Relaxed structures: Ir2PdGa3

Films of Ir2PdGa3 with (101) faces were cut to different thicknesses. Each has the bulk's composition, and bare surfaces. Indices refer to the conventional cell of the ordered crystal (P4/mmm). On the cubic axes of the simpler crystal in which Pd and Ir aren't told apart, (101) is of the type {310}. The in-plane lattice was held at the bulk's, and all atoms relaxed.

The (101) surface of Ir2PdGa3 (P4/mmm), 5.6 Å film, relaxed in r2SCAN:
12
Lattice="10.388 0 0 0 2.9152 0 0 0 17.6611" pbc="T T F"
Ir 6.217 0 6.632
Ga 1.369 1.458 6.728
Ga 4.349 1.458 7.296
Ga 7.896 1.458 7.65
Pd 10.009 0 7.744
Ir 2.582 0 8.301
Ir 5.34 0 9.36
Pd 8.301 0 9.917
Ga 0.026 1.458 10.011
Ga 3.574 1.458 10.365
Ga 6.554 1.458 10.933
Ir 1.706 0 11.029

The (101) surface of Ir2PdGa3 (P4/mmm), 5.6 Å film, relaxed in PBEsol:
12
Lattice="10.3403 0 0 0 2.9085 0 0 0 17.6611" pbc="T T F"
Ir 6.175 0 6.627
Ga 1.336 1.454 6.73
Ga 4.302 1.454 7.286
Pd 9.911 0 7.71
Ga 7.779 1.454 7.772
Ir 2.546 0 8.325
Ir 5.34 0 9.337
Ga 0.107 1.454 9.889
Pd 8.315 0 9.951
Ga 3.584 1.454 10.375
Ga 6.55 1.454 10.931
Ir 1.711 0 11.034

The (101) surface of Ir2PdGa3 (P4/mmm), 8.4 Å film, relaxed in r2SCAN:
18
Lattice="10.388 0 0 0 2.9152 0 0 0 20.4522" pbc="T T F"
Ga 1.092 1.458 6.616
Ir 6.231 0 6.736
Ga 4.309 1.458 7.241
Pd 9.561 0 7.518
Ir 2.456 0 8.224
Ga 7.511 1.458 8.265
Ga 0.425 1.458 9.315
Ir 5.523 0 9.445
Pd 8.744 0 10.226
Ga 3.55 1.458 10.226
Ir 1.578 0 11.007
Ga 6.675 1.458 11.137
Ir 4.645 0 12.229
Ga 9.977 1.458 12.187
Pd 7.927 0 12.934
Ga 2.792 1.458 13.211
Ir 0.87 0 13.716
Ga 6.008 1.458 13.836

The (101) surface of Ir2PdGa3 (P4/mmm), 8.4 Å film, relaxed in PBEsol:
18
Lattice="10.3403 0 0 0 2.9085 0 0 0 20.4522" pbc="T T F"
Ga 1.101 1.454 6.619
Ir 6.242 0 6.744
Ga 4.317 1.454 7.254
Pd 9.521 0 7.518
Ir 2.461 0 8.245
Ga 7.5 1.454 8.289
Ga 0.423 1.454 9.309
Ir 5.503 0 9.437
Pd 8.704 0 10.226
Ga 3.534 1.454 10.226
Ir 1.565 0 11.015
Ga 6.645 1.454 11.143
Ir 4.607 0 12.208
Ga 9.908 1.454 12.163
Pd 7.887 0 12.934
Ga 2.751 1.454 13.198
Ir 0.826 0 13.708
Ga 5.967 1.454 13.833

The (101) surface of Ir2PdGa3 (P4/mmm), 11.2 Å film, relaxed in r2SCAN:
24
Lattice="10.388 0 0 0 2.9152 0 0 0 23.2433" pbc="T T F"
Ga 1.071 1.458 6.62
Ir 6.206 0 6.706
Ga 4.292 1.458 7.22
Pd 9.57 0 7.567
Ir 2.449 0 8.234
Ga 7.511 1.458 8.221
Ir 5.613 0 9.442
Ga 0.447 1.458 9.35
Ga 3.616 1.458 10.137
Pd 8.643 0 10.235
Ir 1.681 0 11.082
Ga 6.641 1.458 11.231
Ga 10.026 1.458 12.013
Ir 4.598 0 12.162
Pd 8.023 0 13.008
Ga 2.662 1.458 13.106
Ir 0.666 0 13.801
Ga 5.831 1.458 13.893
Ir 3.83 0 15.009
Ga 9.155 1.458 15.022
Pd 7.097 0 15.676
Ga 1.987 1.458 16.023
Ir 0.073 0 16.537
Ga 5.208 1.458 16.623

The (101) surface of Ir2PdGa3 (P4/mmm), 11.2 Å film, relaxed in PBEsol:
24
Lattice="10.3403 0 0 0 2.9085 0 0 0 23.2433" pbc="T T F"
Ga 1.088 1.454 6.63
Ir 6.22 0 6.713
Ga 4.307 1.454 7.251
Pd 9.533 0 7.557
Ga 7.506 1.454 8.243
Ir 2.453 0 8.26
Ga 0.439 1.454 9.346
Ir 5.58 0 9.425
Pd 8.615 0 10.235
Ga 3.594 1.454 10.153
Ir 1.653 0 11.096
Ga 6.622 1.454 11.218
Ga 9.968 1.454 12.025
Ir 4.596 0 12.148
Pd 7.975 0 13.008
Ga 2.656 1.454 13.09
Ir 0.669 0 13.818
Ga 5.811 1.454 13.897
Ir 3.797 0 14.984
Ga 9.084 1.454 15
Pd 7.057 0 15.686
Ga 1.943 1.454 15.993
Ir 0.03 0 16.53
Ga 5.162 1.454 16.613

The (101) surface of Ir2PdGa3 (P4/mmm), 14.0 Å film, relaxed in r2SCAN:
30
Lattice="10.388 0 0 0 2.9152 0 0 0 26.0344" pbc="T T F"
Ga 1.061 1.458 6.629
Ir 6.197 0 6.67
Ga 4.29 1.458 7.215
Pd 9.548 0 7.571
Ir 2.447 0 8.246
Ga 7.497 1.458 8.199
Ga 0.446 1.458 9.347
Ir 5.617 0 9.409
Ga 3.627 1.458 10.134
Pd 8.7 0 10.273
Ir 1.674 0 11.101
Ga 6.67 1.458 11.178
Ir 4.691 0 12.143
Ga 10.037 1.458 12.063
Pd 7.922 0 13.017
Ga 2.728 1.458 13.017
Ir 0.766 0 13.892
Ga 5.807 1.458 13.971
Ir 3.783 0 14.933
Ga 9.174 1.458 14.856
Pd 7.144 0 15.761
Ga 1.83 1.458 15.901
Ir 10.228 0 16.625
Ga 5.011 1.458 16.687
Ir 3.01 0 17.788
Ga 8.348 1.458 17.836
Pd 6.297 0 18.463
Ga 1.166 1.458 18.819
Ir 9.648 0 19.364
Ga 4.395 1.458 19.406

The (101) surface of Ir2PdGa3 (P4/mmm), 14.0 Å film, relaxed in PBEsol:
30
Lattice="10.3403 0 0 0 2.9085 0 0 0 26.0344" pbc="T T F"
Ga 1.085 1.454 6.638
Ir 6.219 0 6.687
Ga 4.309 1.454 7.242
Pd 9.521 0 7.561
Ga 7.495 1.454 8.231
Ir 2.458 0 8.27
Ga 0.438 1.454 9.344
Ir 5.579 0 9.4
Ga 3.601 1.454 10.156
Pd 8.649 0 10.258
Ir 1.639 0 11.111
Ga 6.644 1.454 11.174
Ir 4.673 0 12.132
Ga 9.973 1.454 12.067
Pd 7.886 0 13.017
Ga 2.716 1.454 13.017
Ir 0.759 0 13.903
Ga 5.799 1.454 13.967
Ir 3.793 0 14.924
Ga 9.128 1.454 14.86
Pd 7.123 0 15.777
Ga 1.83 1.454 15.879
Ir 10.193 0 16.634
Ga 4.994 1.454 16.69
Ir 2.974 0 17.764
Ga 8.276 1.454 17.803
Pd 6.25 0 18.473
Ga 1.122 1.454 18.793
Ir 9.552 0 19.347
Ga 4.347 1.454 19.396
